Relaxed structures: Mg4GeSiO8

The amount of Ag in Mg4GeSiO8 was varied, by putting it in place of one Mg atom (site 2 of 2) in cells of 28 and 14 atoms. In each cell the atoms and the lattice relaxed.

Mg4GeSiO8 (P3m1), relaxed in PBE (Quantum ESPRESSO):
{"group": "P3m1", "cell": {"a": 6.045, "c": 4.909}, "sites": [["Ge", "1c", "2/3", "1/3", 0.9364], ["Mg", "1b", "1/3", "2/3", 0.9911], ["Mg", "3d", 0.3296, 0.1648, 0.5027], ["O", "1a", 0, 0, 0.7392], ["O", "1c", "2/3", "1/3", 0.2916], ["O", "3d", 0.1437, 0.2874, 0.2212], ["O", "3d", 0.5143, 0.0285, 0.7655], ["Si", "1a", 0, 0, 0.0735]]}

Ag substituting for Mg (site 2 of 2) in Mg4GeSiO8 (P3m1), 12.5% Ag, spin-polarized, relaxed in PBE (Quantum ESPRESSO):
28
Lattice="6.151 0 0 -3.0755 5.327 0 0 0 9.8264" pbc="T T T"
Si 3.076 1.776 0.368
O 1.768 1.021 1.087
O 4.383 1.021 1.087
O 3.076 3.286 1.087
O 0 3.551 1.417
Mg 3.076 0.021 2.452
Mg 1.556 2.653 2.452
Mg 4.595 2.653 2.452
O 3.076 1.776 3.641
O 0 1.989 3.714
O -1.353 4.333 3.714
O 1.353 4.333 3.714
Ge 0 3.551 4.6
Ag 0 0 4.9
Si 3.076 1.776 5.28
O 1.795 1.036 6.047
O 4.356 1.036 6.047
O 3.076 3.255 6.047
O 0 3.551 6.344
Mg 3.076 0.021 7.396
Mg 1.556 2.653 7.396
Mg 4.595 2.653 7.396
O 3.076 1.776 8.555
O 0 1.945 8.674
O -1.391 4.354 8.674
O 1.391 4.354 8.674
Ge 0 3.551 9.503
Mg 0 0 9.765

Ag substituting for Mg (site 2 of 2) in Mg4GeSiO8 (P3m1), 25% Ag, spin-polarized, relaxed in PBE (Quantum ESPRESSO):
14
Lattice="0 0 -4.9159 3.1264 -5.415 0 -6.2527 0 0" pbc="T T T"
Si 0 -3.61 -4.544
O -1.287 -4.353 -3.785
O 1.287 -4.353 -3.785
O 0 -2.124 -3.785
O -3.126 -1.805 -3.498
Mg 0 -5.393 -2.449
Mg -1.544 -2.718 -2.449
Mg 1.544 -2.718 -2.449
O 0 -3.61 -1.265
O -3.126 -3.378 -1.199
O -4.488 -1.019 -1.199
O -1.764 -1.019 -1.199
Ge -3.126 -1.805 -0.324
Ag 0 0 -0.023
